Relaxed structures: ScAg2In

In ScAg2In, every Ag atom was replaced by Ni, Cu or Pd. Each began in the structure of ScAg2In, and the atoms and the lattice relaxed within its symmetry.

ScAg2In (Fm-3m), relaxed in PBE (VASP):
{"group": "Fm-3m", "cell": {"a": 6.802}, "sites": [["Ag", "8c", 0.25, 0.25, 0.25], ["In", "4a", 0, 0, 0], ["Sc", "4b", 0, 0, 0.5]]}

ScAg2In (Fm-3m), relaxed in LDA (GPAW):
{"group": "Fm-3m", "cell": {"a": 6.591}, "sites": [["Ag", "8c", 0.25, 0.25, 0.25], ["In", "4a", 0, 0, 0], ["Sc", "4b", 0, 0, 0.5]]}

ScNi2In (Fm-3m), relaxed in PBE (VASP):
{"group": "Fm-3m", "cell": {"a": 6.286}, "sites": [["In", "4a", 0, 0, 0], ["Ni", "8c", 0.25, 0.25, 0.25], ["Sc", "4b", 0, 0, 0.5]]}

ScCu2In (Fm-3m), relaxed in PBE (VASP):
{"group": "Fm-3m", "cell": {"a": 6.429}, "sites": [["Cu", "8c", 0.25, 0.25, 0.25], ["In", "4a", 0, 0, 0], ["Sc", "4b", 0, 0, 0.5]]}

ScCu2In (Fm-3m), relaxed in LDA (GPAW):
{"group": "Fm-3m", "cell": {"a": 6.232}, "sites": [["Cu", "8c", 0.25, 0.25, 0.25], ["In", "4a", 0, 0, 0], ["Sc", "4b", 0, 0, 0.5]]}

ScPd2In (Fm-3m), relaxed in PBE (VASP):
{"group": "Fm-3m", "cell": {"a": 6.589}, "sites": [["In", "4a", 0, 0, 0], ["Pd", "8c", 0.25, 0.25, 0.25], ["Sc", "4b", 0, 0, 0.5]]}

ScPd2In (Fm-3m), relaxed in LDA (GPAW):
{"group": "Fm-3m", "cell": {"a": 6.415}, "sites": [["In", "4a", 0, 0, 0], ["Pd", "8c", 0.25, 0.25, 0.25], ["Sc", "4b", 0, 0, 0.5]]}

ScPd2In (Fm-3m), held on the lattice of ScAg2In, relaxed in PBE (VASP):
{"group": "Fm-3m", "cell": {"a": 6.802}, "sites": [["In", "4a", 0, 0, 0], ["Pd", "8c", 0.25, 0.25, 0.25], ["Sc", "4b", 0, 0, 0.5]]}

ScPd2In (Fm-3m), held on the lattice of ScAg2In, relaxed in LDA (GPAW):
{"group": "Fm-3m", "cell": {"a": 6.591}, "sites": [["In", "4a", 0, 0, 0], ["Pd", "8c", 0.25, 0.25, 0.25], ["Sc", "4b", 0, 0, 0.5]]}
